Relaxed structures: CuOCl

In CuOCl, every Cl atom was replaced by F, Br or I. Each began in the structure of CuOCl, and the atoms and the lattice relaxed within its symmetry.

CuOCl (Pna21), relaxed in r2SCAN+D3(BJ) (our DFT code) (doubtful):
{"group": "Pna2_1", "cell": {"a": 10.953, "b": 6.674, "c": 11.28}, "sites": [["Cl", "4a", 0.0286, 0.1865, 0.7121], ["Cl", "4a", 0.1468, 0.083, 0.3704], ["Cl", "4a", 0.1684, 0.3481, 0.7841], ["Cl", "4a", 0.2005, 0.4375, 0.1272], ["Cu", "4a", 0.0154, 0.978, 0.9885], ["Cu", "4a", 0.0354, 0.479, 0.0114], ["Cu", "4a", 0.1978, 0.6967, 0.5401], ["Cu", "4a", 0.2469, 0.8089, 0.9639], ["O", "4a", 0.0353, 0.7761, 0.5432], ["O", "4a", 0.0862, 0.725, 0.9532], ["O", "4a", 0.1245, 0.484, 0.465], ["O", "4a", 0.1731, 0.0189, 0.0409]]}

CuOCl (Pna21), relaxed in rVV10 (our DFT code):
{"group": "Pna2_1", "cell": {"a": 11.135, "b": 6.778, "c": 11.187}, "sites": [["Cl", "4a", 0.033, 0.1834, 0.714], ["Cl", "4a", 0.1451, 0.0852, 0.3649], ["Cl", "4a", 0.1751, 0.3499, 0.7849], ["Cl", "4a", 0.1992, 0.4391, 0.1308], ["Cu", "4a", 0.0152, 0.9797, 0.9888], ["Cu", "4a", 0.0348, 0.4806, 0.0123], ["Cu", "4a", 0.1987, 0.6983, 0.5417], ["Cu", "4a", 0.2475, 0.8091, 0.961], ["O", "4a", 0.0358, 0.7755, 0.5477], ["O", "4a", 0.0862, 0.7256, 0.9502], ["O", "4a", 0.1249, 0.4881, 0.4606], ["O", "4a", 0.1735, 0.0174, 0.0432]]}

CuOCl (Pna21), relaxed in LDA (VASP):
{"group": "Pna2_1", "cell": {"a": 10.849, "b": 6.616, "c": 10.676}, "sites": [["Cl", "4a", 0.0378, 0.1711, 0.713], ["Cl", "4a", 0.1497, 0.0852, 0.3643], ["Cl", "4a", 0.1772, 0.3463, 0.7882], ["Cl", "4a", 0.1947, 0.4413, 0.1291], ["Cu", "4a", 0.0093, 0.978, 0.9894], ["Cu", "4a", 0.0303, 0.4798, 0.011], ["Cu", "4a", 0.2044, 0.6991, 0.5406], ["Cu", "4a", 0.2425, 0.8063, 0.9628], ["O", "4a", 0.0408, 0.7745, 0.5454], ["O", "4a", 0.0805, 0.7258, 0.9499], ["O", "4a", 0.13, 0.4847, 0.4619], ["O", "4a", 0.1679, 0.018, 0.0444]]}

CuOCl (Pna21), relaxed in HSE06+D3(BJ) (our DFT code):
{"group": "Pna2_1", "cell": {"a": 11.019, "b": 6.64, "c": 11.397}, "sites": [["Cl", "4a", 0.0276, 0.1913, 0.7194], ["Cl", "4a", 0.1449, 0.0819, 0.3721], ["Cl", "4a", 0.1681, 0.349, 0.7804], ["Cl", "4a", 0.2009, 0.4403, 0.1255], ["Cu", "4a", 0.017, 0.9781, 0.9869], ["Cu", "4a", 0.0359, 0.479, 0.0111], ["Cu", "4a", 0.1968, 0.6991, 0.5403], ["Cu", "4a", 0.2474, 0.8081, 0.9631], ["O", "4a", 0.0336, 0.7756, 0.5403], ["O", "4a", 0.0861, 0.7266, 0.9544], ["O", "4a", 0.1239, 0.4804, 0.473], ["O", "4a", 0.1735, 0.0229, 0.0334]]}

CuOF (Pna21), spin-polarized, relaxed in r2SCAN+D3(BJ) (our DFT code):
{"group": "Pna2_1", "cell": {"a": 10.539, "b": 6.923, "c": 7.088}, "sites": [["Cu", "4a", 0.0242, 0.98, 0.9731], ["Cu", "4a", 0.0686, 0.4614, 0.0041], ["Cu", "4a", 0.1809, 0.6956, 0.5077], ["Cu", "4a", 0.2258, 0.3069, 0.4975], ["F", "4a", 0.015, 0.0978, 0.7264], ["F", "4a", 0.1404, 0.1011, 0.4096], ["F", "4a", 0.2005, 0.3168, 0.7836], ["F", "4a", 0.2227, 0.3887, 0.1291], ["O", "4a", 0.0179, 0.766, 0.5634], ["O", "4a", 0.0929, 0.4857, 0.4254], ["O", "4a", 0.1168, 0.7075, 0.9433], ["O", "4a", 0.1901, 0.0266, 0.0368]]}

CuOF (Pna21), spin-polarized, relaxed in rVV10 (our DFT code) (doubtful):
{"group": "Pna2_1", "cell": {"a": 10.878, "b": 7.03, "c": 7.445}, "sites": [["Cu", "4a", 0.0145, 0.98, 0.9865], ["Cu", "4a", 0.048, 0.4708, 0.014], ["Cu", "4a", 0.1978, 0.7048, 0.4919], ["Cu", "4a", 0.2389, 0.3028, 0.4981], ["F", "4a", 0.0188, 0.0764, 0.7382], ["F", "4a", 0.1488, 0.0967, 0.4169], ["F", "4a", 0.2007, 0.3945, 0.1135], ["F", "4a", 0.218, 0.2913, 0.7667], ["O", "4a", 0.0352, 0.7646, 0.5536], ["O", "4a", 0.0996, 0.7138, 0.9522], ["O", "4a", 0.1097, 0.4801, 0.4347], ["O", "4a", 0.1786, 0.0283, 0.0336]]}

CuOF (Pna21), spin-polarized, relaxed in HSE06+D3(BJ) (our DFT code):
{"group": "Pna2_1", "cell": {"a": 10.627, "b": 6.887, "c": 7.113}, "sites": [["Cu", "4a", 0.0192, 0.9786, 0.9757], ["Cu", "4a", 0.0613, 0.4551, 0.0031], ["Cu", "4a", 0.1844, 0.6896, 0.5128], ["Cu", "4a", 0.2354, 0.2986, 0.5094], ["F", "4a", 0.0075, 0.0936, 0.7302], ["F", "4a", 0.1467, 0.0928, 0.4267], ["F", "4a", 0.1892, 0.3242, 0.7701], ["F", "4a", 0.2135, 0.3804, 0.1227], ["O", "4a", 0.0247, 0.7667, 0.5678], ["O", "4a", 0.0936, 0.4941, 0.4213], ["O", "4a", 0.1086, 0.7046, 0.9353], ["O", "4a", 0.1862, 0.0233, 0.0249]]}

CuOF (Pna21), spin-polarized, relaxed in LDA (SIESTA) (doubtful):
{"group": "Pna2_1", "cell": {"a": 10.645, "b": 6.619, "c": 6.837}, "sites": [["Cu", "4a", 0.039, 0.9768, 0.9709], ["Cu", "4a", 0.0748, 0.4649, 0.003], ["Cu", "4a", 0.1741, 0.717, 0.5099], ["Cu", "4a", 0.2147, 0.3019, 0.4956], ["F", "4a", 0.0126, 0.1273, 0.7216], ["F", "4a", 0.1278, 0.0923, 0.3945], ["F", "4a", 0.2011, 0.3205, 0.7951], ["F", "4a", 0.2295, 0.415, 0.1434], ["O", "4a", 0.0091, 0.7731, 0.5739], ["O", "4a", 0.0871, 0.4904, 0.4241], ["O", "4a", 0.1245, 0.7155, 0.9209], ["O", "4a", 0.2001, 0.0324, 0.0472]]}

CuOBr (Pna21), relaxed in r2SCAN+D3(BJ) (our DFT code):
{"group": "Pna2_1", "cell": {"a": 11.061, "b": 6.704, "c": 12.739}, "sites": [["Br", "4a", 0.0115, 0.2096, 0.6942], ["Br", "4a", 0.1294, 0.0802, 0.3723], ["Br", "4a", 0.1723, 0.3588, 0.7895], ["Br", "4a", 0.2181, 0.436, 0.1262], ["Cu", "4a", 0.0345, 0.9818, 0.9949], ["Cu", "4a", 0.0506, 0.4816, 0.0104], ["Cu", "4a", 0.1769, 0.6904, 0.5378], ["Cu", "4a", 0.2374, 0.3127, 0.4675], ["O", "4a", 0.0175, 0.772, 0.5402], ["O", "4a", 0.1033, 0.7284, 0.9627], ["O", "4a", 0.108, 0.4835, 0.464], ["O", "4a", 0.1933, 0.0201, 0.0403]]}

CuOBr (Pna21), relaxed in rVV10 (our DFT code):
{"group": "Pna2_1", "cell": {"a": 11.266, "b": 6.837, "c": 12.367}, "sites": [["Br", "4a", 0.0135, 0.2098, 0.6982], ["Br", "4a", 0.1252, 0.0898, 0.3642], ["Br", "4a", 0.1811, 0.3664, 0.79], ["Br", "4a", 0.2184, 0.4387, 0.1321], ["Cu", "4a", 0.0359, 0.9838, 0.9953], ["Cu", "4a", 0.0514, 0.4835, 0.01], ["Cu", "4a", 0.1765, 0.693, 0.5398], ["Cu", "4a", 0.2364, 0.3159, 0.4646], ["O", "4a", 0.0166, 0.7714, 0.5433], ["O", "4a", 0.1045, 0.7307, 0.9587], ["O", "4a", 0.1077, 0.4879, 0.4598], ["O", "4a", 0.1945, 0.0206, 0.0441]]}

CuOBr (Pna21), relaxed in HSE06+D3(BJ) (our DFT code):
{"group": "Pna2_1", "cell": {"a": 11.123, "b": 6.717, "c": 12.423}, "sites": [["Br", "4a", 0.0117, 0.2214, 0.7059], ["Br", "4a", 0.1268, 0.087, 0.3693], ["Br", "4a", 0.1773, 0.3682, 0.7872], ["Br", "4a", 0.22, 0.4397, 0.1264], ["Cu", "4a", 0.0352, 0.9837, 0.993], ["Cu", "4a", 0.0514, 0.4829, 0.0098], ["Cu", "4a", 0.1759, 0.6928, 0.5371], ["Cu", "4a", 0.2375, 0.3139, 0.4665], ["O", "4a", 0.0159, 0.7696, 0.5374], ["O", "4a", 0.103, 0.7318, 0.9646], ["O", "4a", 0.1075, 0.48, 0.469], ["O", "4a", 0.1931, 0.0271, 0.0337]]}

CuOBr (Pna21), relaxed in LDA (SIESTA) (doubtful: it relaxed to a cell whose proportions differ from the given one's by over 8%):
{"group": "Pna2_1", "cell": {"a": 11.025, "b": 6.734, "c": 11.235}, "sites": [["Br", "4a", 0.0114, 0.2199, 0.6972], ["Br", "4a", 0.1208, 0.0962, 0.3562], ["Br", "4a", 0.1861, 0.3762, 0.7936], ["Br", "4a", 0.2249, 0.4472, 0.1376], ["Cu", "4a", 0.0383, 0.9856, 0.9962], ["Cu", "4a", 0.0553, 0.4848, 0.0065], ["Cu", "4a", 0.1738, 0.695, 0.5402], ["Cu", "4a", 0.2344, 0.3172, 0.4665], ["O", "4a", 0.0131, 0.7684, 0.5438], ["O", "4a", 0.1055, 0.487, 0.4557], ["O", "4a", 0.1064, 0.7351, 0.9545], ["O", "4a", 0.1965, 0.0241, 0.0519]]}

CuOI (Pna21), relaxed in rVV10 (our DFT code):
{"group": "Pna2_1", "cell": {"a": 11.429, "b": 6.681, "c": 15.906}, "sites": [["Cu", "4a", 0.0028, 0.4926, 0.0082], ["Cu", "4a", 0.0077, 0.0077, 0.4884], ["Cu", "4a", 0.2134, 0.8087, 0.9724], ["Cu", "4a", 0.2199, 0.6866, 0.5372], ["I", "4a", 0.0192, 0.9221, 0.1829], ["I", "4a", 0.1288, 0.2532, 0.8044], ["I", "4a", 0.1738, 0.067, 0.38], ["I", "4a", 0.1761, 0.4599, 0.1179], ["O", "4a", 0.0558, 0.7329, 0.9609], ["O", "4a", 0.0616, 0.7656, 0.5344], ["O", "4a", 0.1474, 0.0206, 0.0399], ["O", "4a", 0.1559, 0.4737, 0.4735]]}

CuOI (Pna21), relaxed in LDA (VASP):
{"group": "Pna2_1", "cell": {"a": 11.16, "b": 6.505, "c": 15.31}, "sites": [["Cu", "4a", 0.0061, 0.5074, 0.5067], ["Cu", "4a", 0.0161, 0.0077, 0.4853], ["Cu", "4a", 0.2038, 0.802, 0.9741], ["Cu", "4a", 0.2292, 0.6857, 0.5376], ["I", "4a", 0.0273, 0.9311, 0.1773], ["I", "4a", 0.1183, 0.2143, 0.812], ["I", "4a", 0.1685, 0.4661, 0.1146], ["I", "4a", 0.185, 0.0571, 0.3813], ["O", "4a", 0.0456, 0.7329, 0.9586], ["O", "4a", 0.0708, 0.7651, 0.5324], ["O", "4a", 0.1369, 0.0196, 0.0431], ["O", "4a", 0.1652, 0.4657, 0.477]]}

CuOI (Pna21), relaxed in HSE06+D3(BJ) (our DFT code):
{"group": "Pna2_1", "cell": {"a": 11.297, "b": 6.553, "c": 15.607}, "sites": [["Cu", "4a", 0.0049, 0.0085, 0.4898], ["Cu", "4a", 0.0068, 0.4928, 0.0073], ["Cu", "4a", 0.215, 0.8102, 0.973], ["Cu", "4a", 0.2165, 0.6871, 0.5364], ["I", "4a", 0.0105, 0.921, 0.1857], ["I", "4a", 0.1321, 0.2685, 0.7997], ["I", "4a", 0.1708, 0.067, 0.3826], ["I", "4a", 0.1789, 0.4593, 0.1164], ["O", "4a", 0.0576, 0.7368, 0.9618], ["O", "4a", 0.0585, 0.7635, 0.5311], ["O", "4a", 0.15, 0.0266, 0.0346], ["O", "4a", 0.1525, 0.4643, 0.4815]]}

CuOBr (Pna21), held on the lattice of CuOCl, relaxed in r2SCAN+D3(BJ) (our DFT code):
{"group": "Pna2_1", "cell": {"a": 10.956, "b": 6.671, "c": 11.274}, "sites": [["Br", "4a", 0.0113, 0.2602, 0.6995], ["Br", "4a", 0.1016, 0.0887, 0.3563], ["Br", "4a", 0.1939, 0.3786, 0.7904], ["Br", "4a", 0.2444, 0.4345, 0.146], ["Cu", "4a", 0.0579, 0.9791, 0.9972], ["Cu", "4a", 0.0767, 0.4767, 0.0113], ["Cu", "4a", 0.1516, 0.6963, 0.54], ["Cu", "4a", 0.2119, 0.3219, 0.4582], ["O", "4a", 0.0073, 0.2241, 0.0501], ["O", "4a", 0.0825, 0.4957, 0.4502], ["O", "4a", 0.129, 0.7286, 0.961], ["O", "4a", 0.2178, 0.0283, 0.0397]]}

CuOBr (Pna21), held on the lattice of CuOCl, relaxed in rVV10 (our DFT code):
{"group": "Pna2_1", "cell": {"a": 11.136, "b": 6.777, "c": 11.189}, "sites": [["Br", "4a", 0.0124, 0.2581, 0.7012], ["Br", "4a", 0.0982, 0.0932, 0.3506], ["Br", "4a", 0.1991, 0.3788, 0.7911], ["Br", "4a", 0.2446, 0.4378, 0.1504], ["Cu", "4a", 0.0588, 0.9809, 0.9973], ["Cu", "4a", 0.0773, 0.4787, 0.0118], ["Cu", "4a", 0.1517, 0.699, 0.5418], ["Cu", "4a", 0.2109, 0.3236, 0.4551], ["O", "4a", 0.008, 0.2245, 0.054], ["O", "4a", 0.082, 0.4995, 0.4474], ["O", "4a", 0.1296, 0.7304, 0.9563], ["O", "4a", 0.2188, 0.0273, 0.0429]]}

CuOBr (Pna21), held on the lattice of CuOCl, relaxed in HSE06+D3(BJ) (our DFT code):
{"group": "Pna2_1", "cell": {"a": 11.03, "b": 6.632, "c": 11.354}, "sites": [["Br", "4a", 0.0118, 0.2675, 0.71], ["Br", "4a", 0.1012, 0.0901, 0.3556], ["Br", "4a", 0.1941, 0.3872, 0.7855], ["Br", "4a", 0.2442, 0.4401, 0.1417], ["Cu", "4a", 0.0564, 0.9813, 0.9969], ["Cu", "4a", 0.0752, 0.479, 0.0133], ["Cu", "4a", 0.1517, 0.6976, 0.5392], ["Cu", "4a", 0.2129, 0.3199, 0.4573], ["O", "4a", 0.0077, 0.2279, 0.0508], ["O", "4a", 0.0825, 0.4912, 0.4567], ["O", "4a", 0.1273, 0.7305, 0.9645], ["O", "4a", 0.2165, 0.0355, 0.0286]]}

CuOBr (Pna21), held on the lattice of CuOCl, relaxed in LDA (SIESTA) (doubtful: it relaxed to a cell whose proportions differ from the given one's by over 8%):
{"group": "Pna2_1", "cell": {"a": 10.915, "b": 6.631, "c": 10.116}, "sites": [["Br", "4a", 0.011, 0.2595, 0.6983], ["Br", "4a", 0.0959, 0.0973, 0.3412], ["Br", "4a", 0.2033, 0.3843, 0.7954], ["Br", "4a", 0.2499, 0.4482, 0.16], ["Cu", "4a", 0.0581, 0.9827, 0.9997], ["Cu", "4a", 0.0789, 0.4796, 0.0111], ["Cu", "4a", 0.1506, 0.7033, 0.5423], ["Cu", "4a", 0.2113, 0.3276, 0.4523], ["O", "4a", 0.0095, 0.2274, 0.0614], ["O", "4a", 0.0814, 0.5012, 0.44], ["O", "4a", 0.1292, 0.7346, 0.9509], ["O", "4a", 0.2182, 0.0348, 0.0473]]}
